Relaxed structures: NbW4Mo

Films of NbW4Mo were cut with (010) or (100) faces. Each has the bulk's composition, and bare surfaces. Indices refer to the conventional cell of the ordered crystal (Cmm2). The in-plane lattice was held at the bulk's, and all atoms relaxed.

NbW4Mo (Cmm2), relaxed in r2SCAN:
{"group": "Cmm2", "cell": {"a": 3.179, "b": 4.503, "c": 13.537}, "sites": [["Mo", "2a", 0, 0, 0.3283], ["Nb", "2b", 0, 0.5, 0.4993], ["W", "2a", 0, 0, 0.0004], ["W", "2a", 0, 0, 0.6713], ["W", "2b", 0, 0.5, 0.1654], ["W", "2b", 0, 0.5, 0.8353]]}

NbW4Mo (Cmm2), relaxed in PBEsol:
{"group": "Cmm2", "cell": {"a": 3.161, "b": 4.478, "c": 13.459}, "sites": [["Mo", "2a", 0, 0, 0.3289], ["Nb", "2b", 0, 0.5, 0.4991], ["W", "2a", 0, 0, 0.0005], ["W", "2a", 0, 0, 0.6707], ["W", "2b", 0, 0.5, 0.1658], ["W", "2b", 0, 0.5, 0.835]]}

The (010) surface of NbW4Mo (Cmm2), 13.4 Å film, relaxed in r2SCAN:
36
Lattice="3.1787 0 0 0 13.5369 0 0 0 24.1947" pbc="T T F"
Nb 0 6.784 6.393
W 1.589 9.097 6.547
W 1.589 0.002 6.572
W 0 2.23 6.57
Mo 1.589 4.437 6.56
W 0 11.301 6.559
W 0 -0.001 8.729
W 1.589 2.242 8.724
Mo 0 4.469 8.696
Nb 1.589 6.765 8.682
W 0 9.068 8.709
W 1.589 11.297 8.726
W 1.589 0.005 10.977
W 0 2.243 10.972
Mo 1.589 4.451 10.972
Nb 0 6.756 10.969
W 1.589 9.078 10.975
W 0 11.302 10.977
W 0 0.005 13.218
W 1.589 2.243 13.223
Mo 0 4.451 13.223
Nb 1.589 6.756 13.225
W 0 9.078 13.22
W 1.589 11.302 13.218
W 1.589 -0.001 15.465
W 0 2.242 15.471
Mo 1.589 4.469 15.499
Nb 0 6.765 15.512
W 1.589 9.068 15.486
W 0 11.297 15.469
W 0 0.002 17.622
W 1.589 2.23 17.624
Mo 0 4.437 17.634
W 0 9.097 17.648
W 1.589 11.301 17.636
Nb 1.589 6.784 17.802

The (010) surface of NbW4Mo (Cmm2), 13.4 Å film, relaxed in PBEsol:
36
Lattice="3.1613 0 0 0 13.459 0 0 0 24.1947" pbc="T T F"
Nb 0 6.736 6.44
W 1.581 0.004 6.601
W 0 2.224 6.603
Mo 1.581 4.422 6.602
W 1.581 9.033 6.579
W 0 11.235 6.591
W 0 0.001 8.746
W 1.581 2.235 8.744
Mo 0 4.451 8.72
Nb 1.581 6.724 8.708
W 0 9.007 8.727
W 1.581 11.23 8.743
W 1.581 0.005 10.982
W 0 2.235 10.977
Mo 1.581 4.432 10.978
Nb 0 6.716 10.977
W 1.581 9.019 10.98
W 0 11.234 10.981
W 0 0.005 13.213
W 1.581 2.235 13.218
Mo 0 4.432 13.217
Nb 1.581 6.716 13.218
W 0 9.019 13.214
W 1.581 11.234 13.214
W 1.581 0.001 15.448
W 0 2.235 15.451
Mo 1.581 4.451 15.475
Nb 0 6.724 15.487
W 1.581 9.007 15.468
W 0 11.23 15.452
W 0 0.004 17.594
W 1.581 2.224 17.592
Mo 0 4.422 17.593
W 0 9.033 17.616
W 1.581 11.235 17.604
Nb 1.581 6.736 17.755

The (100) surface of NbW4Mo (Cmm2), 9.5 Å film, relaxed in r2SCAN:
36
Lattice="13.5369 0 0 0 4.5026 0 0 0 20.9033" pbc="T T F"
Nb 7.047 0 6.43
W 2.461 0 6.649
W 11.581 0 6.578
Mo 4.125 2.251 6.581
W 8.973 2.251 6.63
W 13.245 2.251 6.592
W 9.106 0 8.045
Nb 6.764 2.251 8.008
W 0.035 0 8.089
Mo 4.479 0 8.06
W 2.195 2.251 8.09
W 11.261 2.251 8.096
Nb 6.773 0 9.604
Mo 4.453 2.251 9.644
W 2.253 0 9.675
W 11.3 0 9.663
W 9.042 2.251 9.668
W 13.51 2.251 9.668
W 9.042 0 11.236
W 13.51 0 11.236
W 2.253 2.251 11.229
W 11.3 2.251 11.24
Mo 4.453 0 11.259
Nb 6.773 2.251 11.299
W 2.195 0 12.813
W 11.261 0 12.807
W 0.035 2.251 12.815
Mo 4.479 2.251 12.843
Nb 6.764 0 12.895
W 9.106 2.251 12.859
Mo 4.125 0 14.323
W 8.973 0 14.274
W 13.245 0 14.311
W 2.461 2.251 14.255
W 11.581 2.251 14.326
Nb 7.047 2.251 14.473

The (100) surface of NbW4Mo (Cmm2), 9.5 Å film, relaxed in PBEsol:
36
Lattice="13.459 0 0 0 4.4779 0 0 0 20.9033" pbc="T T F"
Nb 6.943 0 6.476
W 11.501 0 6.596
Mo 4.124 2.239 6.609
W 13.178 2.239 6.612
W 2.456 0 6.661
W 8.941 2.239 6.658
Nb 6.719 2.239 8.029
W 0.042 0 8.099
Mo 4.473 0 8.078
W 9.046 0 8.052
W 2.182 2.239 8.102
W 11.189 2.239 8.107
Nb 6.731 0 9.603
Mo 4.434 2.239 9.64
W 2.248 0 9.671
W 11.232 0 9.664
W 8.984 2.239 9.672
W 13.438 2.239 9.669
W 8.984 0 11.232
W 13.438 0 11.235
W 2.248 2.239 11.232
W 11.232 2.239 11.24
Mo 4.434 0 11.263
Nb 6.731 2.239 11.3
W 2.182 0 12.801
W 11.189 0 12.796
W 0.042 2.239 12.804
Mo 4.473 2.239 12.825
Nb 6.719 0 12.875
W 9.046 2.239 12.851
W 8.941 0 14.246
W 2.456 2.239 14.242
Mo 4.124 0 14.295
W 13.178 0 14.291
W 11.501 2.239 14.307
Nb 6.943 2.239 14.428
